Relaxed structures: HfMo2N3

A uniaxial stress strained HfMo2N3 along [010]. Positive strain is tensile. Indices refer to the conventional cell of the ordered crystal (C2/m). On the hexagonal axes of the simpler crystal in which Mo and Hf aren't told apart, [010] is of the type <11-20>. The atoms and the rest of the lattice relaxed, so that the only stress is the imposed one.

HfMo2N3 (C2/m), unstable to distortion according to a learned potential, relaxed in r2SCAN (VASP):
{"group": "C2/m", "cell": {"a": 12.474, "b": 2.956, "c": 7.633, "beta": 115.2}, "sites": [["Hf", "4i", 0.1586, 0.5, 0.3176], ["Mo", "2a", 0, 0, 0], ["Mo", "2d", 0, 0.5, 0.5], ["Mo", "4i", 0.1644, 0, 0.8287], ["N", "4i", 0.0265, 0, 0.3084], ["N", "4i", 0.1389, 0.5, 0.0191], ["N", "4i", 0.1974, 0.5, 0.6374]]}

HfMo2N3 (C2/m), unstable to distortion according to a learned potential, relaxed in PBE (Quantum ESPRESSO):
{"group": "C2/m", "cell": {"a": 12.541, "b": 2.953, "c": 7.659, "beta": 115.3}, "sites": [["Hf", "4i", 0.1597, 0.5, 0.3204], ["Mo", "2a", 0, 0, 0], ["Mo", "2d", 0, 0.5, 0.5], ["Mo", "4i", 0.1655, 0, 0.8316], ["N", "4i", 0.0248, 0, 0.3073], ["N", "4i", 0.1383, 0.5, 0.0197], ["N", "4i", 0.195, 0.5, 0.6394]]}

HfMo2N3 (C2/m), -1.6% uniaxial strain along [010], relaxed in r2SCAN (VASP):
{"group": "C2/m", "cell": {"a": 12.521, "b": 2.908, "c": 7.66, "beta": 115.16}, "sites": [["Hf", "4i", 0.159, 0.5, 0.3186], ["Mo", "2a", 0, 0, 0], ["Mo", "2d", 0, 0.5, 0.5], ["Mo", "4i", 0.165, 0, 0.8296], ["N", "4i", 0.0252, 0, 0.3067], ["N", "4i", 0.1395, 0.5, 0.021], ["N", "4i", 0.1963, 0.5, 0.636]]}

HfMo2N3 (C2/m), -1.6% uniaxial strain along [010], relaxed in PBE (Quantum ESPRESSO):
{"group": "C2/m", "cell": {"a": 12.587, "b": 2.906, "c": 7.689, "beta": 115.24}, "sites": [["Hf", "4i", 0.1603, 0.5, 0.3213], ["Mo", "2a", 0, 0, 0], ["Mo", "2d", 0, 0.5, 0.5], ["Mo", "4i", 0.166, 0, 0.8324], ["N", "4i", 0.0236, 0, 0.3056], ["N", "4i", 0.139, 0.5, 0.0216], ["N", "4i", 0.1938, 0.5, 0.638]]}

HfMo2N3 (C2/m), -0.8% uniaxial strain along [010], relaxed in r2SCAN (VASP):
{"group": "C2/m", "cell": {"a": 12.498, "b": 2.932, "c": 7.646, "beta": 115.19}, "sites": [["Hf", "4i", 0.1588, 0.5, 0.318], ["Mo", "2a", 0, 0, 0], ["Mo", "2d", 0, 0.5, 0.5], ["Mo", "4i", 0.1646, 0, 0.829], ["N", "4i", 0.0259, 0, 0.3075], ["N", "4i", 0.1392, 0.5, 0.02], ["N", "4i", 0.1969, 0.5, 0.6367]]}

HfMo2N3 (C2/m), -0.8% uniaxial strain along [010], relaxed in PBE (Quantum ESPRESSO):
{"group": "C2/m", "cell": {"a": 12.564, "b": 2.93, "c": 7.674, "beta": 115.27}, "sites": [["Hf", "4i", 0.16, 0.5, 0.3208], ["Mo", "2a", 0, 0, 0], ["Mo", "2d", 0, 0.5, 0.5], ["Mo", "4i", 0.1657, 0, 0.832], ["N", "4i", 0.0242, 0, 0.3065], ["N", "4i", 0.1386, 0.5, 0.0206], ["N", "4i", 0.1945, 0.5, 0.6387]]}

HfMo2N3 (C2/m), +0.8% uniaxial strain along [010], relaxed in r2SCAN (VASP):
{"group": "C2/m", "cell": {"a": 12.448, "b": 2.979, "c": 7.62, "beta": 115.21}, "sites": [["Hf", "4i", 0.1583, 0.5, 0.3172], ["Mo", "2a", 0, 0, 0], ["Mo", "2d", 0, 0.5, 0.5], ["Mo", "4i", 0.1643, 0, 0.8287], ["N", "4i", 0.027, 0, 0.3092], ["N", "4i", 0.1386, 0.5, 0.0182], ["N", "4i", 0.198, 0.5, 0.6381]]}

HfMo2N3 (C2/m), +0.8% uniaxial strain along [010], relaxed in PBE (Quantum ESPRESSO):
{"group": "C2/m", "cell": {"a": 12.518, "b": 2.977, "c": 7.645, "beta": 115.32}, "sites": [["Hf", "4i", 0.1595, 0.5, 0.3199], ["Mo", "2a", 0, 0, 0], ["Mo", "2d", 0, 0.5, 0.5], ["Mo", "4i", 0.1653, 0, 0.8313], ["N", "4i", 0.0253, 0, 0.308], ["N", "4i", 0.1381, 0.5, 0.0188], ["N", "4i", 0.1956, 0.5, 0.6401]]}

HfMo2N3 (C2/m), +1.6% uniaxial strain along [010], relaxed in r2SCAN (VASP):
{"group": "C2/m", "cell": {"a": 12.422, "b": 3.003, "c": 7.607, "beta": 115.21}, "sites": [["Hf", "4i", 0.1581, 0.5, 0.3169], ["Mo", "2a", 0, 0, 0], ["Mo", "2d", 0, 0.5, 0.5], ["Mo", "4i", 0.1642, 0, 0.8287], ["N", "4i", 0.0276, 0, 0.31], ["N", "4i", 0.1383, 0.5, 0.0174], ["N", "4i", 0.1985, 0.5, 0.6388]]}

HfMo2N3 (C2/m), +1.6% uniaxial strain along [010], relaxed in PBE (Quantum ESPRESSO):
{"group": "C2/m", "cell": {"a": 12.497, "b": 3.001, "c": 7.632, "beta": 115.34}, "sites": [["Hf", "4i", 0.1592, 0.5, 0.3194], ["Mo", "2a", 0, 0, 0], ["Mo", "2d", 0, 0.5, 0.5], ["Mo", "4i", 0.1652, 0, 0.8311], ["N", "4i", 0.0259, 0, 0.3088], ["N", "4i", 0.1378, 0.5, 0.0179], ["N", "4i", 0.1961, 0.5, 0.6407]]}

HfMo2N3 (C2/m), +1.6% uniaxial strain along [010], other dimensions held, relaxed in r2SCAN (VASP):
{"group": "C2/m", "cell": {"a": 12.474, "b": 3.003, "c": 7.632, "beta": 115.2}, "sites": [["Hf", "4i", 0.1581, 0.5, 0.3168], ["Mo", "2a", 0, 0, 0], ["Mo", "2d", 0, 0.5, 0.5], ["Mo", "4i", 0.164, 0, 0.8284], ["N", "4i", 0.0274, 0, 0.3096], ["N", "4i", 0.1385, 0.5, 0.0177], ["N", "4i", 0.1984, 0.5, 0.6384]]}

HfMo2N3 (C2/m), +1.6% uniaxial strain along [010], other dimensions held, relaxed in PBE (Quantum ESPRESSO):
{"group": "C2/m", "cell": {"a": 12.541, "b": 3.001, "c": 7.659, "beta": 115.3}, "sites": [["Hf", "4i", 0.1592, 0.5, 0.3193], ["Mo", "2a", 0, 0, 0], ["Mo", "2d", 0, 0.5, 0.5], ["Mo", "4i", 0.1651, 0, 0.831], ["N", "4i", 0.0257, 0, 0.3084], ["N", "4i", 0.138, 0.5, 0.0183], ["N", "4i", 0.196, 0.5, 0.6403]]}
